Relaxed structures: TlF

Sheets with different numbers of (001) layers were taken from layered TlF, stacked as in the bulk. Each sheet stands free in vacuum, and its atoms and in-plane lattice relaxed.

TlF (P4/nmm), relaxed in rev-vdW-DF2 (VASP):
{"group": "P4/nmm", "origin": 2, "cell": {"a": 3.748, "c": 6.124}, "sites": [["F", "2c", 0.25, 0.25, 0.1466], ["Tl", "2c", 0.25, 0.25, 0.7429]]}

A sheet of TlF (P4/nmm), 1 layer, relaxed in rev-vdW-DF2 (VASP):
4
Lattice="3.7372 0 0 0 3.7372 0 0 0 16.1487" pbc="T T F"
Tl 0 1.869 6.492
F 1.869 0 7.195
F 0 1.869 8.954
Tl 1.869 0 9.657

A sheet of TlF (P4/nmm), 2 layers, relaxed in rev-vdW-DF2 (VASP):
8
Lattice="3.736 0 0 0 3.736 0 0 0 22.2731" pbc="T T F"
Tl 0 1.868 6.446
F 1.868 0 7.143
F 0 1.868 8.913
Tl 1.868 0 9.612
Tl 0 1.868 12.661
F 1.868 0 13.36
F 0 1.868 15.13
Tl 1.868 0 15.827

A sheet of TlF (P4/nmm), 4 layers, relaxed in rev-vdW-DF2 (VASP) (doubtful):
16
Lattice="3.7404 0 0 0 3.7404 0 0 0 34.522" pbc="T T F"
Tl 0 1.87 6.445
F 1.87 0 7.136
F 0 1.87 8.912
Tl 1.87 0 9.606
Tl 0 1.87 12.609
F 1.87 0 13.293
F 0 1.87 15.082
Tl 1.87 0 15.766
Tl 0 1.87 18.756
F 1.87 0 19.44
F 0 1.87 21.229
Tl 1.87 0 21.913
Tl 0 1.87 24.916
F 1.87 0 25.61
F 0 1.87 27.386
Tl 1.87 0 28.076
